Relaxed structures: NpOSe

In NpOSe, one Se atom in 8 was replaced by S or Sb. All runs used one cell of 24 atoms, in which the atoms and the lattice relaxed.

S substituting for Se in NpOSe (P4/nmm), 1 in 8, spin-polarized, relaxed in PBEsol:
{"group": "I4mm", "cell": {"a": 7.613, "c": 13.715}, "sites": [["Np", "2a", 0, 0, 0.1581], ["Np", "2a", 0, 0, 0.6576], ["Np", "4b", 0, 0.5, 0.1596], ["Np", "8c", 0.2483, 0.2483, 0.3423], ["O", "8d", 0, 0.2498, 0.2496], ["O", "8d", 0, 0.2502, 0.7506], ["S", "2a", 0, 0, 0.4304], ["Se", "2a", 0, 0, 0.9365], ["Se", "4b", 0, 0.5, 0.4368], ["Se", "8c", 0.2489, 0.2489, 0.5636]]}

S substituting for Se in NpOSe (P4/nmm), 1 in 8, spin-polarized, relaxed in r2SCAN:
{"group": "I4mm", "cell": {"a": 7.753, "c": 14.026}, "sites": [["Np", "2a", 0, 0, 0.1575], ["Np", "2a", 0, 0, 0.6576], ["Np", "4b", 0, 0.5, 0.1585], ["Np", "8c", 0.2484, 0.2484, 0.3425], ["O", "8d", 0, 0.2513, 0.2493], ["O", "8d", 0, 0.2516, 0.7514], ["S", "2a", 0, 0, 0.4244], ["Se", "2a", 0, 0, 0.9331], ["Se", "4b", 0, 0.5, 0.4348], ["Se", "8c", 0.2485, 0.2485, 0.567]]}

Sb substituting for Se in NpOSe (P4/nmm), 1 in 8, spin-polarized, relaxed in PBEsol:
{"group": "I4mm", "cell": {"a": 7.645, "c": 13.952}, "sites": [["Np", "2a", 0, 0, 0.1607], ["Np", "2a", 0, 0, 0.6646], ["Np", "4b", 0, 0.5, 0.1582], ["Np", "8c", 0.2482, 0.2482, 0.8385], ["O", "8d", 0, 0.2499, 0.2497], ["O", "8d", 0, 0.2506, 0.7498], ["Sb", "2a", 0, 0, 0.4477], ["Se", "2a", 0, 0, 0.9349], ["Se", "4b", 0, 0.5, 0.4346], ["Se", "8c", 0.2482, 0.2482, 0.5636]]}

Sb substituting for Se in NpOSe (P4/nmm), 1 in 8, spin-polarized, relaxed in r2SCAN:
{"group": "I4mm", "cell": {"a": 7.803, "c": 14.392}, "sites": [["Np", "2a", 0, 0, 0.1558], ["Np", "2a", 0, 0, 0.6684], ["Np", "4b", 0, 0.5, 0.1579], ["Np", "8c", 0.248, 0.248, 0.8375], ["O", "8d", 0, 0.2463, 0.2493], ["O", "8d", 0, 0.252, 0.7498], ["Sb", "2a", 0, 0, 0.464], ["Se", "2a", 0, 0, 0.9291], ["Se", "4b", 0, 0.5, 0.4292], ["Se", "8c", 0.2441, 0.2441, 0.5655]]}
